Orthorhombic Ni2PAs from first principles

The starting structure is that of NiAs (P6_3/mmc), with 1/2 of the As replaced by P in one ordered arrangement.

Method
The geometry is from PBEsol (VASP, 450 eV cutoff) under symmetry constraints. Values from the machine-learned potential PET-OMat-S follow a separate relaxation.

Computing times, on virtual CPUs of a shared server
Method | k-points | One run
PBEsol (VASP) | 8×6×8 | 4.1 min on 2 CPUs
PET-OMat-S | n/a | under 1 s on 1 CPU
One run is the wall time to compute the 12-atom cell from scratch, at fixed geometry with those k-points, plus any analysis of its bands, orbitals and charges, which differs between methods.

A machine-learned potential finds that this structure, once disturbed, distorts and gains at least 7 meV per atom. The density of states is a broadened average over interpolated bands, and can be 20% or more from the value at the Fermi level itself. The properties listed below are for a state with no moment on Ni. The formation energy's elemental references include orthorhombic P.

Structure
data_Ni2PAs
_symmetry_space_group_name_H-M 'Amm2'
_symmetry_Int_Tables_number 38
_cell_length_a 4.908
_cell_length_b 3.495
_cell_length_c 18.211
_cell_angle_alpha 90
_cell_angle_beta 90
_cell_angle_gamma 90
loop_
_atom_site_label
_atom_site_fract_x
_atom_site_fract_y
_atom_site_fract_z
P1 0 0 0.8865
P2 0.5 0 0.444
P3 0.5 0 0.7805
Ni1 0.2524 0 0.9907
Ni2 0.2527 0 0.3379
Ni3 0.2537 0 0.6713
As1 0 0 0.2253
As2 0 0 0.5549
As3 0.5 0 0.1088

Properties
Method | Formation energy (eV/atom) | Volume per atom (Å³) | Density of states within 0.4 eV of E_F (states/eV per atom)
PBEsol | −0.404 | 13.02 | 0.53
PET-OMat-S | −0.343 | 13.47 | n/a

It has no band gap in PBEsol, and the states at the Fermi level are mainly Ni d.

Stability
At 0 K, PET-OMat-S finds it unstable, with imaginary vibration at the zone centre (down to 44i cm⁻¹).